Crystal record: BaSr3In4P4 (I4mm)

BaSr3In4P4 was modelled from SrInP (P4/nmm) by replacing 25% of the Sr by Ba in an ordered pattern.

Method
The geometry is from PBEsol (our DFT code, 420 eV cutoff) under symmetry constraints. Values from the hybrid HSE06 (our DFT code) and the machine-learned potential PET-MAD-S 1.6 follow a separate relaxation.

Computing times, on virtual CPUs of a shared AMD EPYC server
Method | k-points | One run
PBEsol (our DFT code) | 5×5×5 | 50 s on 1 CPU
SCAN+rVV10 (VASP) | 5×5×5 | not given
r2SCAN (our DFT code) | 5×5×5 | 59 s on 1 CPU
HSE06 (our DFT code) | 5×5×5 | 87 s on 8 CPUs
PET-MAD-S 1.6 | n/a | under 1 s on 1 CPU
One run is the wall time to compute the 12-atom cell from scratch, at fixed geometry with those k-points, plus any analysis of its bands, orbitals and charges, which differs between methods.

The formation energy's elemental references include orthorhombic P. HSE06 tends to make a metal's bands too wide and its moments too large, so a GGA is often nearer to measurement. The density of states is a broadened average over interpolated bands, and can be 20% or more from the value at the Fermi level itself.

Structure
data_BaSr3In4P4
_symmetry_space_group_name_H-M 'I4mm'
_symmetry_Int_Tables_number 107
_cell_length_a 6.132
_cell_length_b 6.132
_cell_length_c 18.352
_cell_angle_alpha 90
_cell_angle_beta 90
_cell_angle_gamma 90
loop_
_atom_site_label
_atom_site_fract_x
_atom_site_fract_y
_atom_site_fract_z
P1 0 0 0.1667
P2 0 0 0.6617
P3 0 0.5 0.3359
Ba1 0 0 0.8314
Sr1 0 0 0.3312
Sr2 0 0.5 0.1679
In1 0 0 0.0321
In2 0 0 0.5281
In3 0 0.5 0.4705

Stability
At 0 K, PBEsol finds no imaginary vibration at the zone centre. Its PBEsol energy of mixing from SrInP and BaInP in the P4/nmm structure is +8 meV/atom.

Properties
Property | PBEsol | HSE06 | PET-MAD-S 1.6
Formation energy (eV/atom) | −0.701 | −0.771 | −0.846
Volume per atom (Å³) | 28.75 | 30.25 | 30.25
Bulk modulus (GPa) | 38 | n/a | 36
Density of states within 0.4 eV of E_F (states/eV per atom) | 0.30 | 0.18 | n/a
Shear modulus (GPa) | 23 | n/a | 22
Debye temperature from elasticity (K) | 240 | n/a | 232

It has no band gap in PBEsol, and the states at the Fermi level are mainly P p and In p. It has none in HSE06 either.